Relaxed structures: Bi2O2Se

One point defect at a time was put into Bi2O2Se: O vacancy; Bi vacancy; O interstitial. The perfect cell has 25 atoms. Its lattice was held, and the atoms relaxed.

A neutral O vacancy in Bi2O2Se (I4/mmm), 25-atom cell, relaxed in PBE (Quantum ESPRESSO):
24
Lattice="1.9622 -5.8866 -6.1961 -1.9622 5.8866 -6.1961 5.8866 1.9622 -6.1961" pbc="T T T"
O 5.875 -0.019 -15.49
O 3.912 1.947 -15.489
Se 3.833 -0.131 -12.402
Se 3.849 3.835 -12.424
Bi 1.986 5.94 -10.581
Bi 1.983 -1.916 -10.547
Bi 5.902 -1.72 -10.522
Bi 1.987 1.983 -10.537
O 3.846 -2.032 -9.274
O 1.963 0.004 -9.306
O 0.009 1.97 -9.281
O 3.923 1.965 -9.321
O 1.961 3.919 -9.27
Bi 0.031 0.029 -8.063
Bi 4.174 0.019 -8.095
Bi 3.971 -3.908 -8.036
Bi 3.982 3.929 -8.009
Bi 0.103 3.965 -7.955
Se 5.782 1.862 -6.247
Se 1.847 -2.053 -6.149
Se 1.815 1.886 -6.144
Bi 0.059 0.132 -4.467
O 1.917 -0.038 -3.117
O -0.025 1.941 -3.113

A neutral O interstitial in Bi2O2Se (I4/mmm), 25-atom cell, relaxed in PBE (Quantum ESPRESSO):
{"group": "I4", "cell": {"a": 8.775, "c": 12.392}, "sites": [["Bi", "2a", 0, 0, 0.2506], ["Bi", "2a", 0, 0, 0.9609], ["Bi", "8c", 0.0988, 0.6957, 0.458], ["Bi", "8c", 0.1002, 0.7057, 0.7548], ["O", "2a", 0, 0, 0.6969], ["O", "4b", 0, 0.5, 0.3496], ["O", "8c", 0.0985, 0.1997, 0.8597], ["O", "8c", 0.1025, 0.1998, 0.3521], ["Se", "2a", 0, 0, 0.5518], ["Se", "8c", 0.109, 0.6983, 0.1043]]}
